Relaxed structures: Ge3GaSi32

A second Ga atom was put on Si sites at different distances from the first, in Ga-doped GeSi11. All runs used one cell of 36 atoms, in which the atoms and the lattice relaxed.

Ge3GaSi32 (Fmm2), relaxed in r2SCAN:
{"group": "Fmm2", "cell": {"a": 9.416, "b": 11.632, "c": 28.302}, "sites": [["Ga", "4a", 0, 0, 0.7271], ["Ge", "4a", 0, 0, 0.3927], ["Ge", "8c", 0, 0.166, 0.8939], ["Si", "4a", 0, 0, 0.0608], ["Si", "4a", 0, 0, 0.2723], ["Si", "4a", 0, 0, 0.6072], ["Si", "4a", 0, 0, 0.9426], ["Si", "8c", 0, 0.1658, 0.5599], ["Si", "8c", 0, 0.1661, 0.226], ["Si", "8c", 0, 0.1662, 0.4418], ["Si", "8c", 0, 0.1683, 0.1068], ["Si", "8c", 0, 0.1695, 0.7733], ["Si", "8d", 0.1795, 0, 0.0014], ["Si", "8d", 0.1811, 0, 0.3314], ["Si", "8d", 0.1818, 0, 0.6657], ["Si", "16e", 0.1791, 0.1666, 0.166], ["Si", "16e", 0.1794, 0.1676, 0.8324], ["Si", "16e", 0.1797, 0.1666, 0.5008]]}

Ge3GaSi32 (Fmm2), relaxed in PBEsol:
{"group": "Fmm2", "cell": {"a": 9.4, "b": 11.614, "c": 28.261}, "sites": [["Ga", "4a", 0, 0, 0.7271], ["Ge", "4a", 0, 0, 0.3926], ["Ge", "8c", 0, 0.1659, 0.8939], ["Si", "4a", 0, 0, 0.0609], ["Si", "4a", 0, 0, 0.2722], ["Si", "4a", 0, 0, 0.6072], ["Si", "4a", 0, 0, 0.9428], ["Si", "8c", 0, 0.1658, 0.5599], ["Si", "8c", 0, 0.1661, 0.4418], ["Si", "8c", 0, 0.1661, 0.2259], ["Si", "8c", 0, 0.1684, 0.1068], ["Si", "8c", 0, 0.1695, 0.7732], ["Si", "8d", 0.1796, 0, 0.0016], ["Si", "8d", 0.1812, 0, 0.3313], ["Si", "8d", 0.1815, 0, 0.6658], ["Si", "16e", 0.1792, 0.1666, 0.166], ["Si", "16e", 0.1793, 0.1676, 0.8323], ["Si", "16e", 0.1798, 0.1666, 0.5009]]}

Ge3GaSi32 (Fmm2), relaxed in r2SCAN+SOC:
{"group": "Fmm2", "cell": {"a": 9.417, "b": 11.631, "c": 28.301}, "sites": [["Ga", "4a", 0, 0, 0.7271], ["Ge", "4a", 0, 0, 0.3927], ["Ge", "8c", 0, 0.166, 0.8938], ["Si", "4a", 0, 0, 0.0607], ["Si", "4a", 0, 0, 0.2723], ["Si", "4a", 0, 0, 0.6073], ["Si", "4a", 0, 0, 0.9426], ["Si", "8c", 0, 0.1658, 0.5599], ["Si", "8c", 0, 0.1661, 0.226], ["Si", "8c", 0, 0.1662, 0.4418], ["Si", "8c", 0, 0.1683, 0.1067], ["Si", "8c", 0, 0.1694, 0.7733], ["Si", "8d", 0.1795, 0, 0.0014], ["Si", "8d", 0.1811, 0, 0.3314], ["Si", "8d", 0.1818, 0, 0.6657], ["Si", "16e", 0.1791, 0.1666, 0.166], ["Si", "16e", 0.1794, 0.1676, 0.8324], ["Si", "16e", 0.1797, 0.1666, 0.5008]]}

Ge3Ga2Si31 (Cm), close pair, relaxed in r2SCAN:
{"group": "Cm", "cell": {"a": 11.619, "b": 9.495, "c": 15.224, "beta": 112.04}, "sites": [["Ga", "2a", 0.0661, 0, 0.1211], ["Ga", "2a", 0.4358, 0.5, 0.2159], ["Ge", "2a", 0.1054, 0.5, 0.8775], ["Ge", "2a", 0.2701, 0, 0.8794], ["Ge", "2a", 0.4378, 0.5, 0.8806], ["Si", "2a", 0.0555, 0, 0.7819], ["Si", "2a", 0.0614, 0, 0.4512], ["Si", "2a", 0.1077, 0.5, 0.2149], ["Si", "2a", 0.1078, 0.5, 0.5464], ["Si", "2a", 0.2219, 0.5, 0.1171], ["Si", "2a", 0.2238, 0.5, 0.7806], ["Si", "2a", 0.2294, 0.5, 0.453], ["Si", "2a", 0.2736, 0, 0.5477], ["Si", "2a", 0.2799, 0, 0.2196], ["Si", "2a", 0.3898, 0, 0.7822], ["Si", "2a", 0.3935, 0, 0.1214], ["Si", "2a", 0.394, 0, 0.4546], ["Si", "2a", 0.4422, 0.5, 0.5465], ["Si", "4b", 0.0046, 0.1833, 0.3364], ["Si", "4b", 0.1634, 0.3205, 0], ["Si", "4b", 0.1655, 0.3199, 0.664], ["Si", "4b", 0.1706, 0.3215, 0.3348], ["Si", "4b", 0.3312, 0.1791, 0.002], ["Si", "4b", 0.3323, 0.18, 0.6648], ["Si", "4b", 0.3382, 0.1792, 0.337], ["Si", "4b", 0.4973, 0.3169, 0.0007], ["Si", "4b", 0.4989, 0.3202, 0.6644]]}

Ge3Ga2Si31 (Cm), close pair, relaxed in PBEsol:
{"group": "Cm", "cell": {"a": 11.592, "b": 9.481, "c": 15.204, "beta": 112.02}, "sites": [["Ga", "2a", 0.0661, 0, 0.1214], ["Ga", "2a", 0.4359, 0.5, 0.2159], ["Ge", "2a", 0.1056, 0.5, 0.8774], ["Ge", "2a", 0.2702, 0, 0.8795], ["Ge", "2a", 0.4376, 0.5, 0.8804], ["Si", "2a", 0.0554, 0, 0.7817], ["Si", "2a", 0.0616, 0, 0.4514], ["Si", "2a", 0.1077, 0.5, 0.5461], ["Si", "2a", 0.1078, 0.5, 0.215], ["Si", "2a", 0.2219, 0.5, 0.1169], ["Si", "2a", 0.2236, 0.5, 0.78], ["Si", "2a", 0.2294, 0.5, 0.4528], ["Si", "2a", 0.2737, 0, 0.5481], ["Si", "2a", 0.2801, 0, 0.2201], ["Si", "2a", 0.3897, 0, 0.7821], ["Si", "2a", 0.3934, 0, 0.1215], ["Si", "2a", 0.3938, 0, 0.4548], ["Si", "2a", 0.4422, 0.5, 0.5465], ["Si", "4b", 0.0046, 0.1828, 0.3364], ["Si", "4b", 0.1633, 0.3205, 0.9999], ["Si", "4b", 0.1653, 0.3198, 0.6636], ["Si", "4b", 0.1705, 0.3216, 0.3348], ["Si", "4b", 0.3314, 0.1791, 0.0023], ["Si", "4b", 0.3324, 0.1801, 0.6648], ["Si", "4b", 0.3384, 0.1794, 0.3374], ["Si", "4b", 0.4974, 0.3175, 0.0009], ["Si", "4b", 0.4988, 0.3203, 0.6642]]}

Ge3Ga2Si31 (Fmm2), middle pair, relaxed in r2SCAN:
{"group": "Fmm2", "cell": {"a": 9.524, "b": 11.691, "c": 27.909}, "sites": [["Ga", "4a", 0, 0, 0.6087], ["Ga", "4a", 0, 0, 0.7242], ["Ge", "4a", 0, 0, 0.3928], ["Ge", "8c", 0, 0.1664, 0.8933], ["Si", "4a", 0, 0, 0.0606], ["Si", "4a", 0, 0, 0.2725], ["Si", "4a", 0, 0, 0.9425], ["Si", "8c", 0, 0.1664, 0.4421], ["Si", "8c", 0, 0.1669, 0.2265], ["Si", "8c", 0, 0.1669, 0.1066], ["Si", "8c", 0, 0.1683, 0.7726], ["Si", "8c", 0, 0.1683, 0.5603], ["Si", "8d", 0.1809, 0, 0.0014], ["Si", "8d", 0.1815, 0, 0.3314], ["Si", "8d", 0.1923, 0, 0.6665], ["Si", "16e", 0.1778, 0.1679, 0.1665], ["Si", "16e", 0.1802, 0.1671, 0.5011], ["Si", "16e", 0.1805, 0.1671, 0.8317]]}

Ge3Ga2Si31 (Fmm2), middle pair, relaxed in PBEsol:
{"group": "Fmm2", "cell": {"a": 9.517, "b": 11.673, "c": 27.831}, "sites": [["Ga", "4a", 0, 0, 0.6086], ["Ga", "4a", 0, 0, 0.7243], ["Ge", "4a", 0, 0, 0.3927], ["Ge", "8c", 0, 0.1663, 0.8933], ["Si", "4a", 0, 0, 0.0607], ["Si", "4a", 0, 0, 0.2724], ["Si", "4a", 0, 0, 0.9428], ["Si", "8c", 0, 0.1663, 0.4422], ["Si", "8c", 0, 0.167, 0.2264], ["Si", "8c", 0, 0.1671, 0.1066], ["Si", "8c", 0, 0.168, 0.7727], ["Si", "8c", 0, 0.1681, 0.5603], ["Si", "8d", 0.1812, 0, 0.0016], ["Si", "8d", 0.1816, 0, 0.3313], ["Si", "8d", 0.1919, 0, 0.6664], ["Si", "16e", 0.178, 0.1679, 0.1665], ["Si", "16e", 0.1804, 0.1671, 0.5011], ["Si", "16e", 0.1806, 0.1671, 0.8317]]}

Ge3Ga2Si31 (Fmm2), far pair, relaxed in r2SCAN:
{"group": "Fmm2", "cell": {"a": 9.398, "b": 11.615, "c": 28.53}, "sites": [["Ga", "8c", 0, 0.1664, 0.8926], ["Ge", "4a", 0, 0, 0.0616], ["Ge", "8c", 0, 0.1675, 0.5603], ["Si", "4a", 0, 0, 0.273], ["Si", "4a", 0, 0, 0.3919], ["Si", "4a", 0, 0, 0.6082], ["Si", "4a", 0, 0, 0.7261], ["Si", "4a", 0, 0, 0.9417], ["Si", "8c", 0, 0.1641, 0.4402], ["Si", "8c", 0, 0.1651, 0.7731], ["Si", "8c", 0, 0.1673, 0.1092], ["Si", "8c", 0, 0.1673, 0.2271], ["Si", "8d", 0.1779, 0, 0.0002], ["Si", "8d", 0.1784, 0, 0.332], ["Si", "8d", 0.1794, 0, 0.6673], ["Si", "16e", 0.1793, 0.1667, 0.168], ["Si", "16e", 0.1795, 0.1659, 0.499], ["Si", "16e", 0.1809, 0.1667, 0.8314]]}

Ge3Ga2Si31 (Fmm2), far pair, relaxed in PBEsol:
{"group": "Fmm2", "cell": {"a": 9.378, "b": 11.595, "c": 28.502}, "sites": [["Ga", "8c", 0, 0.1664, 0.8926], ["Ge", "4a", 0, 0, 0.0617], ["Ge", "8c", 0, 0.1676, 0.5602], ["Si", "4a", 0, 0, 0.273], ["Si", "4a", 0, 0, 0.3918], ["Si", "4a", 0, 0, 0.6082], ["Si", "4a", 0, 0, 0.7261], ["Si", "4a", 0, 0, 0.9416], ["Si", "8c", 0, 0.1641, 0.4401], ["Si", "8c", 0, 0.1649, 0.7731], ["Si", "8c", 0, 0.1673, 0.2272], ["Si", "8c", 0, 0.1674, 0.1094], ["Si", "8d", 0.1777, 0, 0.0001], ["Si", "8d", 0.1785, 0, 0.332], ["Si", "8d", 0.1794, 0, 0.6672], ["Si", "16e", 0.1793, 0.1667, 0.1681], ["Si", "16e", 0.1795, 0.1658, 0.4988], ["Si", "16e", 0.1806, 0.1667, 0.8314]]}

Ge3Ga2Si31 (Fmm2), far pair, relaxed in r2SCAN+SOC:
{"group": "Fmm2", "cell": {"a": 9.398, "b": 11.615, "c": 28.528}, "sites": [["Ga", "8c", 0, 0.1664, 0.8926], ["Ge", "4a", 0, 0, 0.0616], ["Ge", "8c", 0, 0.1675, 0.5603], ["Si", "4a", 0, 0, 0.273], ["Si", "4a", 0, 0, 0.3919], ["Si", "4a", 0, 0, 0.6083], ["Si", "4a", 0, 0, 0.7262], ["Si", "4a", 0, 0, 0.9417], ["Si", "8c", 0, 0.1641, 0.4402], ["Si", "8c", 0, 0.1651, 0.7732], ["Si", "8c", 0, 0.1673, 0.1092], ["Si", "8c", 0, 0.1673, 0.2271], ["Si", "8d", 0.1779, 0, 0.0001], ["Si", "8d", 0.1784, 0, 0.332], ["Si", "8d", 0.1794, 0, 0.6673], ["Si", "16e", 0.1793, 0.1667, 0.168], ["Si", "16e", 0.1795, 0.1659, 0.499], ["Si", "16e", 0.1809, 0.1667, 0.8314]]}
